Relaxed structures: Sc4Co7Ge6

The amount of Si in Sc4Co7Ge6 was varied, by putting it in place of one Ge atom in cells of 34 and 17 atoms. In each cell the atoms and the lattice relaxed.

Si substituting for Ge in Sc4Co7Ge6 (Im-3m), 8.33% Si, relaxed in LDA:
{"group": "P4mm", "cell": {"a": 7.655, "c": 7.641}, "sites": [["Co", "1a", 0, 0, 0.0108], ["Co", "1b", 0.5, 0.5, 0.5009], ["Co", "2c", 0, 0.5, 0.2492], ["Co", "2c", 0, 0.5, 0.7497], ["Co", "4e", 0, 0.2486, 0.4982], ["Co", "4f", 0.2499, 0.5, 0.0001], ["Ge", "1a", 0, 0, 0.6847], ["Ge", "1b", 0.5, 0.5, 0.1848], ["Ge", "1b", 0.5, 0.5, 0.817], ["Ge", "4e", 0, 0.316, 0.9997], ["Ge", "4f", 0.1832, 0.5, 0.4987], ["Sc", "4d", 0.2476, 0.2476, 0.249], ["Sc", "4d", 0.2508, 0.2508, 0.7488], ["Si", "1a", 0, 0, 0.3259]]}

Si substituting for Ge in Sc4Co7Ge6 (Im-3m), 16.7% Si, relaxed in LDA:
{"group": "I4mm", "cell": {"a": 7.649, "c": 7.622}, "sites": [["Co", "2a", 0, 0, 0.9885], ["Co", "4b", 0, 0.5, 0.2512], ["Co", "8d", 0, 0.2486, 0.5015], ["Ge", "2a", 0, 0, 0.3138], ["Ge", "8d", 0, 0.3162, 0.0017], ["Sc", "8c", 0.2468, 0.2468, 0.7522], ["Si", "2a", 0, 0, 0.6737]]}
